VBiCl (Pmm2)

This crystal was derived from VAsCl (P-6m2; itself made from MoS2 by substitution) by replacing As by Bi.

The geometry is from PBE+D3(BJ) (VASP, 500 eV cutoff) under symmetry constraints.

Computing times, on virtual CPUs of a shared Intel Xeon (Granite Rapids) server
Method | k-points | One run
PBE+D3(BJ) (VASP) | 11×7×3 | not given
r2SCAN (our DFT code) | 11×7×3 | 5.3 min on 4 CPUs
One run is the wall time to compute the 12-atom cell from scratch, at fixed geometry with those k-points, plus any analysis of its bands, orbitals and charges, which differs between methods.

A machine-learned potential finds that this structure, once disturbed, distorts and gains at least 70 meV per atom.

data_VBiCl
_symmetry_space_group_name_H-M 'Pmm2'
_symmetry_Int_Tables_number 25
_cell_length_a 3.39
_cell_length_b 14.305
_cell_length_c 5.556
_cell_angle_alpha 90
_cell_angle_beta 90
_cell_angle_gamma 90
loop_
_atom_site_label
_atom_site_fract_x
_atom_site_fract_y
_atom_site_fract_z
Cl1 0.5 0.3908 0.8223
V1 0.5 0 0.9015
V2 0 0.5 0.6665
Bi1 0 0.1411 0.68
Cl2 0 0.3918 0.3241
V3 0 0 0.2481
V4 0.5 0.5 0.1613
Bi2 0.5 0.1657 0.1849

Bulk VBiCl was computed with one antiparallel order, which can lower its symmetry. At its relaxed geometry under PBE+D3(BJ), the parallel order ends about 170 meV per magnetic atom higher, and no other order was tried. PBE+D3(BJ) in our DFT code has no result, as its electronic state failed the program's own checks. PBE+D3(BJ)-ATM in our DFT code has no result, as its electronic state failed the program's own checks.